Computed properties of Li2AcAlTe3S (Cm)

This crystal was derived from Li2AcBS4 (I-42m) by replacing 75% of the S by Se in an ordered pattern, then replacing B by Al, then replacing Se by Te.

r2SCAN: meta-GGA DFT (our DFT code), gave the structure
HSE06: hybrid DFT (VASP), at the r2SCAN geometry
PBEsol: plane-wave DFT (our DFT code), relaxed for itself

Computing times, on virtual CPUs of a shared AMD EPYC server
Method | k-points | One run
r2SCAN (our DFT code) | 5×5×5 | 2.8 min on 1 CPU
PBEsol (our DFT code) | 5×5×5 | 2.2 min on 1 CPU
mBJ (VASP) | 5×5×5 | not given
PBE0 (our DFT code) | 3×3×3 | 91 s on 2 CPUs
HSE06 (VASP) | 3×3×3 | not given
One run is the wall time to compute the 8-atom cell from scratch, at fixed geometry with those k-points, plus any analysis of its bands, orbitals and charges, which differs between methods.

Spin-orbit coupling is left out of the properties listed below, though the crystal holds Ac and Te. The formation energy's elemental references include the S8 molecule.

The crystal is monoclinic (Cm). Its primitive cell in extended XYZ format, in Å:
8
Lattice="-3.62 3.62 4.3554 3.5024 -3.5024 4.1513 3.7682 3.6505 -4.2534" pbc="T T T"
Li -0.163 3.562 1.967
Li 3.709 0.311 1.865
Al 0.092 -0.092 4.376
Te 1.501 1.557 2.918
Te 2.212 2.15 -1.335
Te -1.501 1.501 5.729
S 1.409 -1.409 5.613
Ac 3.368 -3.368 4.286

At 0 K, r2SCAN finds no imaginary vibration at the zone centre.

Property | r2SCAN | HSE06 | PBEsol
Band gap (eV) | 1.92 | 2.23 | 1.29
Formation energy (eV/atom) | −1.353 | n/a | −1.138
Volume per atom (Å³) | 28.08 | n/a | 26.29
Mean static permittivity | 13.7 | n/a | 16.3
Bulk modulus (GPa) | n/a | n/a | 36
Harmonic-mean electron mass (m_e) | 0.505 | n/a | 0.494

In r2SCAN the gap is direct; the valence edge is mainly Te p; the conduction edge is mainly Ac d and Al s. PBE0 typically makes a semiconductor's gap 0.5 eV too wide. The hybrid PBE0 in our DFT code disagrees on the band gap, giving 2.87 eV. MN15-L in the program VASP has no result, as it failed a test of convergence.